Orthorhombic ZrTi2Ir from first principles

ZrTi2Ir was built from Ti3Ir (Pm-3n) by replacing 33.3% of the Ti by Zr in an ordered pattern. Relaxed with r2SCAN (GPAW) in place of r2SCAN (our DFT code), this cell has proportions that differ by 4%, so its geometry is uncertain.

How was it computed?
We optimised the atoms and lattice with plane-wave r2SCAN in our DFT code, keeping the symmetry. We then ran the hybrid HSE06 (our DFT code) on the result. For comparison we relaxed it with PBEsol (our DFT code) and the machine-learned potential PET-OMat-S.

Computing times, on virtual CPUs of a shared AMD EPYC server
Method | k-points | One run
r2SCAN (our DFT code) | 8×8×8 | 2.5 min on 1 CPU
r2SCAN (GPAW) | 8×8×8 | not given
PBEsol (our DFT code) | 8×8×8 | 91 s on 1 CPU
HSE06 (our DFT code) | 7×7×7 | 2.7 min on 8 CPUs
PET-OMat-S | n/a | under 1 s on 1 CPU
PBEsol+DMFT (w2dynamics) | 8×8×8 | not given
One run is the wall time to compute the 8-atom cell from scratch, at fixed geometry with those k-points, plus any analysis of its bands, orbitals and charges, which differs between methods. DMFT's k-points and times are for primitive cells, which can have fewer atoms, and one run covers its bands and all the iterations of its loop.

HSE06 tends to make a metal's bands too wide and its moments too large, so a GGA is often nearer to measurement. The density of states is a broadened average over interpolated bands, and can be 20% or more from the value at the Fermi level itself.

Where are the atoms?
Orthorhombic, Ama2 (No. 40), with a = 5.112 Å, b = 7.288 Å, c = 7.306 Å
Ti 4b (1/4, 0.378, 0.371), 4a (0, 0, 0.504)
Zr 4b (1/4, 0.128, 0.125)
Ir 4b (1/4, 0.246, 0.750)

What is known of its stability?
At 0 K, PBEsol finds it unstable against strain.

What does the calculation predict?
Formation energy (eV/atom): r2SCAN gives −0.524, PBEsol gives −0.503, PET-OMat-S gives −0.522
Volume per atom (Å³): r2SCAN gives 17.01, PBEsol gives 16.56, PET-OMat-S gives 17.17
Density of states within 0.4 eV of E_F (states/eV per atom): r2SCAN gives 1.25, HSE06 gives 0.95, PBEsol gives 1.29

It has no band gap in r2SCAN. It has none in HSE06 either. Dynamical mean-field theory (PBEsol+DMFT in w2dynamics; U = 3.7 eV and J = 0.57 eV on Ti d) describes the paramagnet at 600 K. Such results depend on U and J. The paramagnet is a Fermi liquid. It has a mass enhancement of 1.2 and no large unscreened d moment.